Relaxed structures: HfSnGe2O8

Films of HfSnGe2O8 were cut with (010) or (100) faces. Each has the bulk's composition, and bare surfaces. Indices refer to the conventional cell of the ordered crystal (Cmmm). The in-plane lattice was held at the bulk's, and all atoms relaxed.

HfSnGe2O8 (Cmmm), relaxed in HSE06:
{"group": "Cmmm", "cell": {"a": 6.467, "b": 6.582, "c": 6.079}, "sites": [["Ge", "4l", 0, 0.5, 0.249], ["Hf", "2d", 0, 0, 0.5], ["O", "4i", 0, 0.3156, 0], ["O", "4j", 0, 0.3176, 0.5], ["O", "8o", 0.2105, 0, 0.2487], ["Sn", "2a", 0, 0, 0]]}

HfSnGe2O8 (Cmmm), relaxed in r2SCAN+rVV10:
{"group": "Cmmm", "cell": {"a": 6.456, "b": 6.568, "c": 6.083}, "sites": [["Ge", "4l", 0, 0.5, 0.2493], ["Hf", "2d", 0, 0, 0.5], ["O", "4i", 0, 0.3151, 0], ["O", "4j", 0, 0.3169, 0.5], ["O", "8o", 0.211, 0, 0.2494], ["Sn", "2a", 0, 0, 0]]}

The (010) surface of HfSnGe2O8 (Cmmm), 9.9 Å film, relaxed in HSE06:
36
Lattice="6.079 0 0 0 6.4665 0 0 0 22.0304" pbc="T T F"
O 0 0 6.512
O 3.04 0 6.489
Ge 1.519 0 7.522
Ge 4.56 0 7.522
O 1.505 1.949 7.543
O 4.574 1.949 7.543
O 1.505 4.518 7.543
O 4.574 4.518 7.543
Sn 0 3.233 7.813
Hf 3.04 3.233 7.868
O 3.04 0 8.918
O 0 0 8.962
O 0 3.233 9.814
O 3.04 3.233 9.819
Sn 0 0 11.015
Hf 3.04 0 11.015
O 1.53 1.403 11.015
O 4.549 1.403 11.015
Ge 1.491 3.233 11.015
Ge 4.588 3.233 11.015
O 1.53 5.064 11.015
O 4.549 5.064 11.015
O 0 3.233 12.216
O 3.04 3.233 12.212
O 0 0 13.069
O 3.04 0 13.112
Sn 0 3.233 14.217
Hf 3.04 3.233 14.162
Ge 1.519 0 14.508
Ge 4.56 0 14.508
O 1.505 1.949 14.487
O 4.574 1.949 14.487
O 1.505 4.518 14.487
O 4.574 4.518 14.487
O 0 0 15.518
O 3.04 0 15.541

The (010) surface of HfSnGe2O8 (Cmmm), 9.9 Å film, relaxed in PBEsol:
36
Lattice="6.1019 0 0 0 6.4948 0 0 0 22.0304" pbc="T T F"
O 0 0 6.489
O 3.051 0 6.459
Ge 1.527 0 7.515
Ge 4.575 0 7.515
O 1.524 1.959 7.521
O 4.578 1.959 7.521
O 1.524 4.536 7.521
O 4.578 4.536 7.521
Sn 0 3.247 7.792
Hf 3.051 3.247 7.87
O 3.051 0 8.919
O 0 0 8.951
O 0 3.247 9.808
O 3.051 3.247 9.814
Sn 0 0 11.015
Hf 3.051 0 11.015
O 1.549 1.406 11.015
O 4.552 1.406 11.015
Ge 1.496 3.247 11.015
Ge 4.606 3.247 11.015
O 1.549 5.089 11.015
O 4.552 5.089 11.015
O 0 3.247 12.222
O 3.051 3.247 12.216
O 0 0 13.079
O 3.051 0 13.112
Sn 0 3.247 14.238
Hf 3.051 3.247 14.16
Ge 1.527 0 14.515
Ge 4.575 0 14.515
O 1.524 1.959 14.509
O 4.578 1.959 14.509
O 1.524 4.536 14.509
O 4.578 4.536 14.509
O 0 0 15.541
O 3.051 0 15.571

The (010) surface of HfSnGe2O8 (Cmmm), 9.9 Å film, relaxed in r2SCAN:
36
Lattice="6.0897 0 0 0 6.4732 0 0 0 22.0304" pbc="T T F"
O 0 0 6.5
O 3.045 0 6.476
Ge 1.522 0 7.517
Ge 4.568 0 7.517
O 1.513 1.947 7.54
O 4.576 1.947 7.54
O 1.513 4.526 7.54
O 4.576 4.526 7.54
Sn 0 3.237 7.803
Hf 3.045 3.237 7.87
O 3.045 0 8.919
O 0 0 8.957
O 0 3.237 9.81
O 3.045 3.237 9.817
Sn 0 0 11.015
Hf 3.045 0 11.015
O 1.537 1.405 11.015
O 4.553 1.405 11.015
Ge 1.492 3.237 11.015
Ge 4.598 3.237 11.015
O 1.537 5.068 11.015
O 4.553 5.068 11.015
O 0 3.237 12.22
O 3.045 3.237 12.213
O 0 0 13.073
O 3.045 0 13.111
Sn 0 3.237 14.228
Hf 3.045 3.237 14.16
Ge 1.522 0 14.513
Ge 4.568 0 14.513
O 1.513 1.947 14.491
O 4.576 1.947 14.491
O 1.513 4.526 14.491
O 4.576 4.526 14.491
O 0 0 15.53
O 3.045 0 15.554

The (010) surface of HfSnGe2O8 (Cmmm), 9.9 Å film, relaxed in r2SCAN+rVV10:
36
Lattice="6.0826 0 0 0 6.4566 0 0 0 22.0304" pbc="T T F"
O 0 0 6.505
O 3.041 0 6.483
Ge 1.52 0 7.524
Ge 4.563 0 7.524
O 1.511 1.94 7.551
O 4.572 1.94 7.551
O 1.511 4.517 7.551
O 4.572 4.517 7.551
Sn 0 3.228 7.81
Hf 3.041 3.228 7.876
O 3.041 0 8.924
O 0 0 8.961
O 0 3.228 9.813
O 3.041 3.228 9.82
Sn 0 0 11.015
Hf 3.041 0 11.015
O 1.534 1.401 11.015
O 4.548 1.401 11.015
Ge 1.49 3.228 11.015
Ge 4.592 3.228 11.015
O 1.534 5.056 11.015
O 4.548 5.056 11.015
O 0 3.228 12.218
O 3.041 3.228 12.211
O 0 0 13.069
O 3.041 0 13.106
Sn 0 3.228 14.22
Hf 3.041 3.228 14.154
Ge 1.52 0 14.506
Ge 4.563 0 14.506
O 1.511 1.94 14.479
O 4.572 1.94 14.479
O 1.511 4.517 14.479
O 4.572 4.517 14.479
O 0 0 15.525
O 3.041 0 15.548

The (100) surface of HfSnGe2O8 (Cmmm), 9.7 Å film, relaxed in HSE06:
36
Lattice="6.079 0 0 0 6.5823 0 0 0 22.2247" pbc="T T F"
O 1.481 3.291 6.554
O 4.598 3.291 6.554
O 3.04 1.146 7.711
O 0 1.151 7.717
Hf 3.04 3.291 7.668
O 0 5.432 7.717
O 3.04 5.436 7.711
Sn 0 3.291 7.827
Ge 1.515 0 7.961
Ge 4.564 0 7.961
O 1.514 3.291 9.263
O 4.565 3.291 9.263
O 1.516 0 9.745
O 4.563 0 9.745
Sn 0 0 11.112
Hf 3.04 0 11.112
O 0 2.034 11.112
O 3.04 2.055 11.112
Ge 1.526 3.291 11.112
Ge 4.553 3.291 11.112
O 0 4.548 11.112
O 3.04 4.527 11.112
O 1.516 0 12.48
O 4.563 0 12.48
O 1.514 3.291 12.962
O 4.565 3.291 12.962
Ge 1.515 0 14.264
Ge 4.564 0 14.264
Sn 0 3.291 14.398
O 3.04 1.146 14.513
O 0 1.151 14.508
O 0 5.432 14.508
O 3.04 5.436 14.513
Hf 3.04 3.291 14.557
O 1.481 3.291 15.671
O 4.598 3.291 15.671

The (100) surface of HfSnGe2O8 (Cmmm), 9.7 Å film, relaxed in PBEsol:
36
Lattice="6.1019 0 0 0 6.5961 0 0 0 22.2247" pbc="T T F"
O 1.491 3.298 6.536
O 4.611 3.298 6.536
O 0 1.161 7.695
O 3.051 1.16 7.686
Hf 3.051 3.298 7.658
O 0 5.435 7.695
O 3.051 5.436 7.686
Sn 0 3.298 7.823
Ge 1.524 0 7.942
Ge 4.578 0 7.942
O 1.537 3.298 9.252
O 4.565 3.298 9.252
O 1.533 0 9.741
O 4.569 0 9.741
Sn 0 0 11.112
Hf 3.051 0 11.112
O 0 2.041 11.112
O 3.051 2.052 11.112
Ge 1.537 3.298 11.112
Ge 4.564 3.298 11.112
O 3.051 4.544 11.112
O 0 4.555 11.112
O 1.533 0 12.484
O 4.569 0 12.484
O 1.537 3.298 12.973
O 4.565 3.298 12.973
Ge 1.524 0 14.282
Ge 4.578 0 14.282
Sn 0 3.298 14.402
O 0 1.161 14.53
O 3.051 1.16 14.538
O 0 5.435 14.53
O 3.051 5.436 14.538
Hf 3.051 3.298 14.567
O 1.491 3.298 15.688
O 4.611 3.298 15.688

The (100) surface of HfSnGe2O8 (Cmmm), 9.7 Å film, relaxed in r2SCAN:
36
Lattice="6.0897 0 0 0 6.5874 0 0 0 22.2247" pbc="T T F"
O 1.484 3.294 6.546
O 4.605 3.294 6.546
O 0 1.157 7.715
O 3.045 1.153 7.709
Hf 3.045 3.294 7.66
O 0 5.43 7.715
O 3.045 5.434 7.709
Sn 0 3.294 7.828
Ge 1.52 0 7.956
Ge 4.57 0 7.956
O 1.524 3.294 9.261
O 4.566 3.294 9.261
O 1.522 0 9.742
O 4.567 0 9.742
Sn 0 0 11.112
Hf 3.045 0 11.112
O 0 2.037 11.112
O 3.045 2.054 11.112
Ge 1.531 3.294 11.112
Ge 4.559 3.294 11.112
O 3.045 4.534 11.112
O 0 4.551 11.112
O 1.522 0 12.482
O 4.567 0 12.482
O 1.524 3.294 12.964
O 4.566 3.294 12.964
Ge 1.52 0 14.269
Ge 4.57 0 14.269
Sn 0 3.294 14.396
O 0 1.157 14.509
O 3.045 1.153 14.516
O 0 5.43 14.509
O 3.045 5.434 14.516
Hf 3.045 3.294 14.565
O 1.484 3.294 15.679
O 4.605 3.294 15.679

The (100) surface of HfSnGe2O8 (Cmmm), 9.7 Å film, relaxed in r2SCAN+rVV10:
36
Lattice="6.0826 0 0 0 6.5684 0 0 0 22.2247" pbc="T T F"
O 1.482 3.284 6.55
O 4.6 3.284 6.55
O 0 1.155 7.723
O 3.041 1.151 7.717
Hf 3.041 3.284 7.665
O 0 5.413 7.723
O 3.041 5.417 7.717
Sn 0 3.284 7.834
Ge 1.518 0 7.961
Ge 4.565 0 7.961
O 1.523 3.284 9.264
O 4.559 3.284 9.264
O 1.52 0 9.745
O 4.562 0 9.745
Sn 0 0 11.112
Hf 3.041 0 11.112
O 0 2.031 11.112
O 3.041 2.048 11.112
Ge 1.529 3.284 11.112
Ge 4.554 3.284 11.112
O 0 4.537 11.112
O 3.041 4.52 11.112
O 1.52 0 12.48
O 4.562 0 12.48
O 1.523 3.284 12.961
O 4.559 3.284 12.961
Ge 1.518 0 14.264
Ge 4.565 0 14.264
Sn 0 3.284 14.39
O 0 1.155 14.502
O 3.041 1.151 14.508
O 0 5.413 14.502
O 3.041 5.417 14.508
Hf 3.041 3.284 14.559
O 1.482 3.284 15.675
O 4.6 3.284 15.675
